Crystal record: Ru4Ir4Ni (I4/mmm)

The starting structure is a calculated one from the Alexandria database (agm006048432).

Method
We optimised the atoms and lattice with plane-wave r2SCAN in our DFT code, keeping the symmetry. We then ran the hybrid HSE06 (our DFT code) on the result. For comparison we relaxed it with PBEsol (our DFT code).

Computing times, on virtual CPUs of a shared Intel Xeon server
Method | k-points | One run
r2SCAN (our DFT code) | 8×8×8 | 2.1 min on 1 CPU
r2SCAN (VASP) | 8×8×8 | not given
PBEsol (our DFT code) | 8×8×8 | 90 s on 1 CPU
r2SCAN+rVV10 (our DFT code) | 8×8×8 | 79 s on 1 CPU
HSE06 (our DFT code) | 8×8×8 | 2.2 min on 12 CPUs
HSE12s (our DFT code) | 8×8×8 | 2.4 min on 12 CPUs
One run is the wall time to compute the 9-atom cell from scratch, at fixed geometry with those k-points, plus any analysis of its bands, orbitals and charges, which differs between methods.

The properties listed below are for a state with no moment on Ni. HSE06 tends to make a metal's bands too wide and its moments too large, so a GGA is often nearer to measurement. The density of states is a broadened average over interpolated bands, and can be 20% or more from the value at the Fermi level itself.

Structure
The crystal is tetragonal (I4/mmm). Its primitive cell in JSON:
{"lattice_angstrom": [[-4.0195, 4.0195, 1.8869], [4.0195, -4.0195, 1.8869], [4.0195, 4.0195, -1.8869]], "species": ["Ni", "Ru", "Ru", "Ru", "Ru", "Ir", "Ir", "Ir", "Ir"], "fractional": [[0.0, 0.0, 0.0], [0.0, 0.3391, 0.3391], [0.0, 0.6609, 0.6609], [0.3391, 0.0, 0.3391], [0.6609, 0.0, 0.6609], [0.3325, 0.3325, 0.665], [0.6675, 0.6675, 0.335], [0.3325, 0.6675, 0.0], [0.6675, 0.3325, 0.0]]}

Properties
Property | r2SCAN | HSE06 | PBEsol
Formation energy (eV/atom) | 0.001 | n/a | −0.003
Volume per atom (Å³) | 13.55 | n/a | 13.39
Bulk modulus (GPa) | n/a | n/a | 347
Density of states at E_F (states/eV per atom) | 0.84 | 0.64 | 0.87
Shear modulus (GPa) | n/a | n/a | 213

It has no band gap in r2SCAN, and the states at the Fermi level are mainly Ru d and Ir d. It has none in HSE06 or HSE12s either. The machine-learned potential SevenNet-l3i5 disagrees on the shear modulus, giving 105 GPa.

Stability
At 0 K, PBEsol finds no imaginary vibration at the zone centre.